Relaxed structures: CaInB2O6

In CaInB2O6, one B atom in 8 was replaced by C or Si. All runs used one cell of 40 atoms, in which the atoms and the lattice relaxed.

CaInB2O6 (R-3), relaxed in r2SCAN:
{"group": "R-3", "cell": {"a": 4.914, "c": 16.552}, "sites": [["B", "6c", 0, 0, 0.2425], ["Ca", "3a", 0, 0, 0], ["In", "3b", 0, 0, 0.5], ["O", "18f", 0.0156, 0.2857, 0.2441]]}

CaInB2O6 (R-3), relaxed in PBEsol:
{"group": "R-3", "cell": {"a": 4.909, "c": 16.501}, "sites": [["B", "6c", 0, 0, 0.2424], ["Ca", "3a", 0, 0, 0], ["In", "3b", 0, 0, 0.5], ["O", "18f", 0.0137, 0.286, 0.2442]]}

CaInB2O6 (R-3), relaxed in r2SCAN+SOC:
{"group": "R-3", "cell": {"a": 4.913, "c": 16.555}, "sites": [["B", "6c", 0, 0, 0.2425], ["Ca", "3a", 0, 0, 0], ["In", "3b", 0, 0, 0.5], ["O", "18f", 0.0157, 0.2858, 0.2441]]}

CaInB2O6 (R-3), relaxed in HSE06:
{"group": "R-3", "cell": {"a": 4.91, "c": 16.665}, "sites": [["B", "6c", 0, 0, 0.242], ["Ca", "3a", 0, 0, 0], ["In", "3b", 0, 0, 0.5], ["O", "18f", 0.0159, 0.7306, 0.2437]]}

C substituting for B in CaInB2O6 (R-3), 1 in 8, relaxed in r2SCAN:
{"group": "R3", "cell": {"a": 9.827, "c": 16.508}, "sites": [["B", "3a", 0, 0, 0.7442], ["B", "9b", 0.1648, 0.8312, 0.5908], ["B", "9b", 0.1658, 0.8318, 0.0754], ["C", "3a", 0, 0, 0.2564], ["Ca", "3a", 0, 0, 0.4997], ["Ca", "9b", 0.0022, 0.5001, 0.4995], ["In", "3a", 0, 0, 0.001], ["In", "9b", 0.1656, 0.3371, 0.3345], ["O", "9b", 0.0067, 0.8728, 0.2554], ["O", "9b", 0.0089, 0.3672, 0.2555], ["O", "9b", 0.0208, 0.8214, 0.5883], ["O", "9b", 0.0309, 0.6886, 0.0764], ["O", "9b", 0.0334, 0.191, 0.0791], ["O", "9b", 0.142, 0.006, 0.7456], ["O", "9b", 0.1605, 0.4693, 0.0757], ["O", "9b", 0.1733, 0.6964, 0.5901]]}

C substituting for B in CaInB2O6 (R-3), 1 in 8, relaxed in PBEsol:
{"group": "R3", "cell": {"a": 9.821, "c": 16.449}, "sites": [["B", "3a", 0, 0, 0.7441], ["B", "9b", 0.1648, 0.8313, 0.5909], ["B", "9b", 0.1659, 0.8319, 0.0753], ["C", "3a", 0, 0, 0.2564], ["Ca", "3a", 0, 0, 0.4997], ["Ca", "9b", 0.0025, 0.5001, 0.4994], ["In", "3a", 0, 0, 0.001], ["In", "9b", 0.1656, 0.3372, 0.3346], ["O", "9b", 0.0052, 0.8715, 0.2553], ["O", "9b", 0.008, 0.3661, 0.2553], ["O", "9b", 0.0207, 0.8225, 0.5882], ["O", "9b", 0.0298, 0.6886, 0.0766], ["O", "9b", 0.0322, 0.1909, 0.0792], ["O", "9b", 0.142, 0.005, 0.7458], ["O", "9b", 0.1614, 0.4704, 0.0758], ["O", "9b", 0.1723, 0.6954, 0.5899]]}

C substituting for B in CaInB2O6 (R-3), 1 in 8, relaxed in r2SCAN+SOC:
{"group": "R3", "cell": {"a": 9.825, "c": 16.508}, "sites": [["B", "3a", 0, 0, 0.7442], ["B", "9b", 0.1648, 0.8312, 0.5908], ["B", "9b", 0.1658, 0.8317, 0.0754], ["C", "3a", 0, 0, 0.2564], ["Ca", "3a", 0, 0, 0.4998], ["Ca", "9b", 0.0021, 0.5, 0.4996], ["In", "3a", 0, 0, 0.0008], ["In", "9b", 0.1655, 0.337, 0.3344], ["O", "9b", 0.0067, 0.8727, 0.2554], ["O", "9b", 0.0088, 0.3672, 0.2555], ["O", "9b", 0.0208, 0.8216, 0.5884], ["O", "9b", 0.0308, 0.6885, 0.0764], ["O", "9b", 0.0335, 0.191, 0.0791], ["O", "9b", 0.142, 0.006, 0.7456], ["O", "9b", 0.1605, 0.4694, 0.0756], ["O", "9b", 0.1731, 0.6963, 0.5901]]}

C substituting for B in CaInB2O6 (R-3), 1 in 8, relaxed in HSE06:
{"group": "R3", "cell": {"a": 9.821, "c": 16.62}, "sites": [["B", "3a", 0, 0, 0.7441], ["B", "9b", 0.1649, 0.8314, 0.5914], ["B", "9b", 0.1661, 0.8321, 0.0748], ["C", "3a", 0, 0, 0.2563], ["Ca", "3a", 0, 0, 0.5001], ["Ca", "9b", 0.0029, 0.5002, 0.4996], ["In", "3a", 0, 0, 0.0007], ["In", "9b", 0.1659, 0.3377, 0.3345], ["O", "9b", 0.0079, 0.8739, 0.2552], ["O", "9b", 0.0089, 0.3675, 0.2561], ["O", "9b", 0.021, 0.8213, 0.5887], ["O", "9b", 0.0316, 0.6894, 0.0759], ["O", "9b", 0.0332, 0.1913, 0.0782], ["O", "9b", 0.1424, 0.0071, 0.7456], ["O", "9b", 0.1601, 0.4689, 0.0755], ["O", "9b", 0.1732, 0.6967, 0.5907]]}

Si substituting for B in CaInB2O6 (R-3), 1 in 8, relaxed in r2SCAN:
{"group": "R3", "cell": {"a": 9.799, "c": 16.486}, "sites": [["B", "3a", 0, 0, 0.7506], ["B", "9b", 0.1598, 0.8119, 0.068], ["B", "9b", 0.1637, 0.8273, 0.5885], ["Ca", "3a", 0, 0, 0.5028], ["Ca", "9b", 0.1775, 0.8191, 0.836], ["In", "3a", 0, 0, 0.0002], ["In", "9b", 0.1705, 0.3568, 0.3341], ["O", "9b", 0.0031, 0.3668, 0.2527], ["O", "9b", 0.0075, 0.1436, 0.7493], ["O", "9b", 0.0236, 0.6736, 0.0789], ["O", "9b", 0.0248, 0.8294, 0.5864], ["O", "9b", 0.0305, 0.8696, 0.2623], ["O", "9b", 0.0483, 0.2092, 0.0746], ["O", "9b", 0.1667, 0.6899, 0.5905], ["O", "9b", 0.1724, 0.032, 0.3898], ["Si", "3a", 0, 0, 0.3131]]}

Si substituting for B in CaInB2O6 (R-3), 1 in 8, relaxed in PBEsol:
{"group": "R3", "cell": {"a": 9.793, "c": 16.433}, "sites": [["B", "3a", 0, 0, 0.7503], ["B", "9b", 0.1595, 0.8118, 0.0678], ["B", "9b", 0.1639, 0.827, 0.5887], ["Ca", "3a", 0, 0, 0.5032], ["Ca", "9b", 0.1775, 0.8195, 0.836], ["In", "3a", 0, 0, 0.0004], ["In", "9b", 0.1709, 0.3571, 0.3339], ["O", "9b", 0.0017, 0.3655, 0.2531], ["O", "9b", 0.0084, 0.1446, 0.7492], ["O", "9b", 0.0223, 0.6736, 0.0787], ["O", "9b", 0.0252, 0.8303, 0.5858], ["O", "9b", 0.03, 0.8692, 0.2617], ["O", "9b", 0.0474, 0.2092, 0.075], ["O", "9b", 0.1658, 0.6886, 0.5905], ["O", "9b", 0.1717, 0.032, 0.39], ["Si", "3a", 0, 0, 0.3142]]}

Si substituting for B in CaInB2O6 (R-3), 1 in 8, relaxed in r2SCAN+SOC:
{"group": "R3", "cell": {"a": 9.797, "c": 16.488}, "sites": [["B", "3a", 0, 0, 0.7506], ["B", "9b", 0.1596, 0.8117, 0.068], ["B", "9b", 0.1636, 0.8272, 0.5885], ["Ca", "3a", 0, 0, 0.5028], ["Ca", "9b", 0.1777, 0.8189, 0.8359], ["In", "3a", 0, 0, 0.0002], ["In", "9b", 0.1704, 0.3569, 0.3342], ["O", "9b", 0.0031, 0.3669, 0.2527], ["O", "9b", 0.0077, 0.1437, 0.7493], ["O", "9b", 0.0234, 0.6734, 0.0788], ["O", "9b", 0.0248, 0.8294, 0.5863], ["O", "9b", 0.0308, 0.8699, 0.2623], ["O", "9b", 0.0485, 0.2091, 0.0747], ["O", "9b", 0.1667, 0.6899, 0.5905], ["O", "9b", 0.1726, 0.0322, 0.3898], ["Si", "3a", 0, 0, 0.3132]]}
